Relaxed structures: Na2CO3

Biaxial strain was applied to Na2CO3 in the (001) plane. Positive strain is tensile. The atoms and the rest of the lattice relaxed, so that the only stress is the imposed one.

Na2CO3 (C2/m), relaxed in PBEsol+D3(BJ) (our DFT code):
{"group": "C2/m", "cell": {"a": 8.74, "b": 5.252, "c": 5.895, "beta": 103.8}, "sites": [["C", "4i", 0.1637, 0.5, 0.2493], ["Na", "2a", 0, 0, 0], ["Na", "2c", 0, 0, 0.5], ["Na", "4i", 0.168, 0.5, 0.7382], ["O", "4i", 0.2133, 0, 0.8351], ["O", "8j", 0.1017, 0.288, 0.2933]]}

Na2CO3 (C2/m), -1.5% biaxial strain in the (001) plane, relaxed in PBE (VASP):
{"group": "C2/m", "cell": {"a": 8.824, "b": 5.26, "c": 6.238, "beta": 102.02}, "sites": [["C", "4i", 0.1634, 0.5, 0.2483], ["Na", "2a", 0, 0, 0], ["Na", "2c", 0, 0, 0.5], ["Na", "4i", 0.1706, 0.5, 0.7493], ["O", "4i", 0.211, 0, 0.8296], ["O", "8j", 0.1002, 0.2864, 0.2875]]}

Na2CO3 (C2/m), -1.5% biaxial strain in the (001) plane, relaxed in PBEsol+D3(BJ) (our DFT code):
{"group": "C2/m", "cell": {"a": 8.611, "b": 5.173, "c": 5.98, "beta": 103.8}, "sites": [["C", "4i", 0.1638, 0.5, 0.2492], ["Na", "2a", 0, 0, 0], ["Na", "2c", 0, 0, 0.5], ["Na", "4i", 0.1682, 0.5, 0.7394], ["O", "4i", 0.2129, 0, 0.8373], ["O", "8j", 0.1018, 0.2851, 0.294]]}

Na2CO3 (C2/m), -1.5% biaxial strain in the (001) plane, relaxed in r2SCAN (our DFT code):
{"group": "C2/m", "cell": {"a": 8.68, "b": 5.197, "c": 6.038, "beta": 103.06}, "sites": [["C", "4i", 0.164, 0.5, 0.2492], ["Na", "2a", 0, 0, 0], ["Na", "2c", 0, 0, 0.5], ["Na", "4i", 0.1691, 0.5, 0.7418], ["O", "4i", 0.2121, 0, 0.8336], ["O", "8j", 0.1016, 0.2863, 0.2918]]}

Na2CO3 (C2/m), -1.5% biaxial strain in the (001) plane, relaxed in PBEsol (SIESTA):
{"group": "C2/m", "cell": {"a": 8.717, "b": 5.219, "c": 6.115, "beta": 103.24}, "sites": [["C", "4i", 0.164, 0.5, 0.2495], ["Na", "2a", 0, 0, 0], ["Na", "2c", 0, 0, 0.5], ["Na", "4i", 0.1684, 0.5, 0.7419], ["O", "4i", 0.2109, 0, 0.8333], ["O", "8j", 0.101, 0.2841, 0.2919]]}

Na2CO3 (C2/m), -0.75% biaxial strain in the (001) plane, relaxed in PBE (VASP):
{"group": "C2/m", "cell": {"a": 8.891, "b": 5.3, "c": 6.189, "beta": 102.08}, "sites": [["C", "4i", 0.1633, 0.5, 0.2485], ["Na", "2a", 0, 0, 0], ["Na", "2c", 0, 0, 0.5], ["Na", "4i", 0.1705, 0.5, 0.748], ["O", "4i", 0.2113, 0, 0.8282], ["O", "8j", 0.1003, 0.2878, 0.2873]]}

Na2CO3 (C2/m), -0.75% biaxial strain in the (001) plane, relaxed in PBEsol+D3(BJ) (our DFT code):
{"group": "C2/m", "cell": {"a": 8.676, "b": 5.212, "c": 5.936, "beta": 103.79}, "sites": [["C", "4i", 0.1638, 0.5, 0.2493], ["Na", "2a", 0, 0, 0], ["Na", "2c", 0, 0, 0.5], ["Na", "4i", 0.1681, 0.5, 0.7388], ["O", "4i", 0.2131, 0, 0.8361], ["O", "8j", 0.1017, 0.2865, 0.2936]]}

Na2CO3 (C2/m), -0.75% biaxial strain in the (001) plane, relaxed in r2SCAN (our DFT code):
{"group": "C2/m", "cell": {"a": 8.746, "b": 5.236, "c": 5.993, "beta": 103.06}, "sites": [["C", "4i", 0.1639, 0.5, 0.2493], ["Na", "2a", 0, 0, 0], ["Na", "2c", 0, 0, 0.5], ["Na", "4i", 0.169, 0.5, 0.7409], ["O", "4i", 0.2122, 0, 0.8324], ["O", "8j", 0.1016, 0.2878, 0.2915]]}

Na2CO3 (C2/m), -0.75% biaxial strain in the (001) plane, relaxed in PBEsol (SIESTA):
{"group": "C2/m", "cell": {"a": 8.783, "b": 5.259, "c": 6.068, "beta": 103.22}, "sites": [["C", "4i", 0.1639, 0.5, 0.2496], ["Na", "2a", 0, 0, 0], ["Na", "2c", 0, 0, 0.5], ["Na", "4i", 0.1684, 0.5, 0.7413], ["O", "4i", 0.211, 0, 0.8319], ["O", "8j", 0.101, 0.2856, 0.2915]]}

Na2CO3 (C2/m), +0.75% biaxial strain in the (001) plane, relaxed in PBE (VASP):
{"group": "C2/m", "cell": {"a": 9.026, "b": 5.38, "c": 6.102, "beta": 102.26}, "sites": [["C", "4i", 0.1631, 0.5, 0.2487], ["Na", "2a", 0, 0, 0], ["Na", "2c", 0, 0, 0.5], ["Na", "4i", 0.1702, 0.5, 0.7465], ["O", "4i", 0.2122, 0, 0.8262], ["O", "8j", 0.1004, 0.2907, 0.2869]]}

Na2CO3 (C2/m), +0.75% biaxial strain in the (001) plane, relaxed in PBEsol+D3(BJ) (our DFT code):
{"group": "C2/m", "cell": {"a": 8.807, "b": 5.291, "c": 5.855, "beta": 103.83}, "sites": [["C", "4i", 0.1635, 0.5, 0.2494], ["Na", "2a", 0, 0, 0], ["Na", "2c", 0, 0, 0.5], ["Na", "4i", 0.1678, 0.5, 0.7378], ["O", "4i", 0.2136, 0, 0.834], ["O", "8j", 0.1017, 0.2894, 0.2929]]}

Na2CO3 (C2/m), +0.75% biaxial strain in the (001) plane, relaxed in r2SCAN (our DFT code):
{"group": "C2/m", "cell": {"a": 8.878, "b": 5.316, "c": 5.911, "beta": 103.14}, "sites": [["C", "4i", 0.1637, 0.5, 0.2495], ["Na", "2a", 0, 0, 0], ["Na", "2c", 0, 0, 0.5], ["Na", "4i", 0.1687, 0.5, 0.7395], ["O", "4i", 0.213, 0, 0.8302], ["O", "8j", 0.1017, 0.2907, 0.2909]]}

Na2CO3 (C2/m), +0.75% biaxial strain in the (001) plane, relaxed in PBEsol (SIESTA):
{"group": "C2/m", "cell": {"a": 8.916, "b": 5.338, "c": 5.982, "beta": 103.25}, "sites": [["C", "4i", 0.1638, 0.5, 0.2498], ["Na", "2a", 0, 0, 0], ["Na", "2c", 0, 0, 0.5], ["Na", "4i", 0.168, 0.5, 0.7401], ["O", "4i", 0.2114, 0, 0.8295], ["O", "8j", 0.101, 0.2885, 0.2908]]}

Na2CO3 (C2/m), +1.5% biaxial strain in the (001) plane, relaxed in PBE (VASP):
{"group": "C2/m", "cell": {"a": 9.093, "b": 5.42, "c": 6.062, "beta": 102.39}, "sites": [["C", "4i", 0.1628, 0.5, 0.2488], ["Na", "2a", 0, 0, 0], ["Na", "2c", 0, 0, 0.5], ["Na", "4i", 0.17, 0.5, 0.7458], ["O", "4i", 0.2129, 0, 0.8253], ["O", "8j", 0.1004, 0.2922, 0.2867]]}

Na2CO3 (C2/m), +1.5% biaxial strain in the (001) plane, relaxed in PBEsol+D3(BJ) (our DFT code):
{"group": "C2/m", "cell": {"a": 8.872, "b": 5.331, "c": 5.82, "beta": 103.88}, "sites": [["C", "4i", 0.1633, 0.5, 0.2494], ["Na", "2a", 0, 0, 0], ["Na", "2c", 0, 0, 0.5], ["Na", "4i", 0.1676, 0.5, 0.7374], ["O", "4i", 0.2141, 0, 0.8331], ["O", "8j", 0.1016, 0.2908, 0.2925]]}

Na2CO3 (C2/m), +1.5% biaxial strain in the (001) plane, other dimensions held, relaxed in PBE (VASP):
{"group": "C2/m", "cell": {"a": 9.093, "b": 5.42, "c": 6.148, "beta": 102.34}, "sites": [["C", "4i", 0.1626, 0.5, 0.2485], ["Na", "2a", 0, 0, 0], ["Na", "2c", 0, 0, 0.5], ["Na", "4i", 0.1703, 0.5, 0.7482], ["O", "4i", 0.2128, 0, 0.8241], ["O", "8j", 0.1, 0.292, 0.2854]]}

Na2CO3 (C2/m), +1.5% biaxial strain in the (001) plane, other dimensions held, relaxed in PBEsol+D3(BJ) (our DFT code):
{"group": "C2/m", "cell": {"a": 8.872, "b": 5.331, "c": 5.901, "beta": 103.96}, "sites": [["C", "4i", 0.1632, 0.5, 0.2495], ["Na", "2a", 0, 0, 0], ["Na", "2c", 0, 0, 0.5], ["Na", "4i", 0.1679, 0.5, 0.7389], ["O", "4i", 0.2141, 0, 0.8316], ["O", "8j", 0.1014, 0.2907, 0.2917]]}

Na2CO3 (C2/m), +1.5% biaxial strain in the (001) plane, other dimensions held, relaxed in r2SCAN (our DFT code):
{"group": "C2/m", "cell": {"a": 8.944, "b": 5.355, "c": 5.955, "beta": 103.26}, "sites": [["C", "4i", 0.1632, 0.5, 0.2494], ["Na", "2a", 0, 0, 0], ["Na", "2c", 0, 0, 0.5], ["Na", "4i", 0.1688, 0.5, 0.7408], ["O", "4i", 0.2138, 0, 0.8283], ["O", "8j", 0.1013, 0.2919, 0.2897]]}

Na2CO3 (C2/m), +1.5% biaxial strain in the (001) plane, other dimensions held, relaxed in PBEsol (SIESTA):
{"group": "C2/m", "cell": {"a": 8.982, "b": 5.378, "c": 6.028, "beta": 103.42}, "sites": [["C", "4i", 0.1632, 0.5, 0.2497], ["Na", "2a", 0, 0, 0], ["Na", "2c", 0, 0, 0.5], ["Na", "4i", 0.1681, 0.5, 0.7412], ["O", "4i", 0.2123, 0, 0.8274], ["O", "8j", 0.1005, 0.2898, 0.2895]]}
